Sr2Ca6SiGe3 (Pm)

This crystal was derived from SrCa3Ge2 (Pmc21) by replacing 25% of the Ge by Si in an ordered pattern.

Method
We optimised the atoms and lattice with plane-wave HSE06 in VASP, keeping the symmetry. For comparison we relaxed it with r2SCAN (VASP) and the machine-learned potential PET-OMat-S+D3(BJ).

Computing times, on virtual CPUs of a shared AMD EPYC server
Method | k-points | One run
HSE06 (VASP) | 3×2×2 | 7.4 min on 16 CPUs
r2SCAN (VASP) | 6×3×4 | 3.6 min on 8 CPUs
PET-OMat-S+D3(BJ) | n/a | under 1 s on 1 CPU
One run is the wall time to compute the 12-atom cell from scratch, at fixed geometry with those k-points, plus any analysis of its bands, orbitals and charges, which differs between methods. Semilocal runs correct the energies, forces and stresses of HSE06 (VASP) for a coarse k-mesh, and a single run's time leaves them out.

The HSE06 k-mesh is coarse, which can put its gap about 0.1 eV off. A review of the runs doubts the band gap from N12 (VASP), as the k-points may have missed a band edge, or a crossing of bands.

Structure
The crystal is monoclinic, Pm (No. 6), with a = 7.934 Å, b = 4.902 Å, c = 9.107 Å, β = 90.0°. Its sites are Ca 1a (0.630, 0, 0.671), 1a (0.131, 0, 0.329), 1b (0.331, 1/2, 0.818), 1b (0.831, 1/2, 0.181), 1b (0.958, 1/2, 0.575), 1b (0.457, 1/2, 0.426); Si 1a (0.243, 0, 0.643); Ge 1a (0.743, 0, 0.358), 1b (0.721, 1/2, 0.853), 1b (0.221, 1/2, 0.147); Sr 1a (0.000, 0, 0.928), 1a (1/2, 0, 0.071).

Stability
At 0 K, PET-OMat-S+D3(BJ) finds no imaginary vibration in a supercell of 24 atoms.

Properties
Property | HSE06 | r2SCAN | PET-OMat-S+D3(BJ)
Band gap (eV) | 0.83 | 0.67 | n/a
Formation energy (eV/atom) | −0.598 | −0.671 | −0.617
Volume per atom (Å³) | 29.51 | 29.22 | 28.15
Bulk modulus (GPa) | n/a | n/a | 37
Harmonic-mean electron mass (m_e) | n/a | 0.256 | n/a

In HSE06 the gap is direct; the valence edge is mainly Ge p and Ca d; the conduction edge is mainly Ca d and Sr d. N12 typically makes a semiconductor's gap 0.9 eV too narrow. N12 in the program VASP disagrees on the band gap, giving 0.05 eV. PBEsol in the program GPAW disagrees on the band gap, giving 0.33 eV.